Monoclinic LaAlSe2 from first principles

LaAlSe2 was derived from LaGaSe2 (P21/m) by replacing Ga by Al.

Method
The geometry is from r2SCAN (VASP, 450 eV cutoff) under symmetry constraints. Values from the hybrid HSE06 (VASP), PBEsol (VASP) and the machine-learned potential PET-OMat-S+D3(BJ) follow a separate relaxation.

Computing times, on virtual CPUs of a shared Intel Xeon server
Method | k-points | One run
r2SCAN (VASP) | 5×6×3 | 2.5 min on 2 CPUs
PBEsol (VASP) | 5×6×3 | 1.9 min on 1 CPU
HLE17 (VASP) | 5×6×3 | 32 min on 1 CPU
DD-r2SCANH (VASP) | 3×3×2 | 4 min on 2 CPUs
HSE06 (VASP) | 3×4×2 | 2.9 min on 16 CPUs
PET-OMat-S+D3(BJ) | n/a | under 1 s on 1 CPU
One run is the wall time to compute the 8-atom cell from scratch, at fixed geometry with those k-points, plus any analysis of its bands, orbitals and charges, which differs between methods. One run of DD-r2SCANH (VASP) leaves out the run for its permittivity. Semilocal runs correct the energies, forces and stresses of HSE06 (VASP) for a coarse k-mesh, and a single run's time leaves them out.

The HSE06 k-mesh is coarse, which can put its gap about 0.05 eV off.

Structure
The crystal is monoclinic (P21/m). Its primitive cell in extended XYZ format, in Å:
8
Lattice="6.0187 0 0.0034 0 4.1599 0 -2.8839 0 7.82" pbc="T T T"
Al -0.563 3.12 6.283
Al 3.697 1.04 1.54
Se 3.033 3.12 3.215
Se 0.102 1.04 4.608
Se 1.629 3.12 7.323
Se 1.506 1.04 0.501
La 0.02 3.12 2.26
La 3.115 1.04 5.563

Properties
Band gap (eV): r2SCAN gives 1.03, HSE06 gives 1.27, PBEsol gives 0.65
Formation energy (eV/atom): r2SCAN gives −1.524, HSE06 gives −1.521, PBEsol gives −1.353, PET-OMat-S+D3(BJ) gives −1.371
Volume per atom (Å³): r2SCAN gives 24.48, HSE06 gives 24.19, PBEsol gives 23.44, PET-OMat-S+D3(BJ) gives 23.48
Bulk modulus (GPa): r2SCAN gives 54, PBEsol gives 64, PET-OMat-S+D3(BJ) gives 61
Harmonic-mean electron mass (m_e): r2SCAN gives 0.387, HSE06 gives 0.328, PBEsol gives 0.327
Harmonic-mean hole mass (m_e): r2SCAN gives 0.44, HSE06 gives 0.39, PBEsol gives 0.36

In r2SCAN the gap is indirect. r2SCAN in the program GPAW has no result, as it didn't converge within the allowed steps.

Stability
At 0 K, PBEsol finds no imaginary vibration at the zone centre.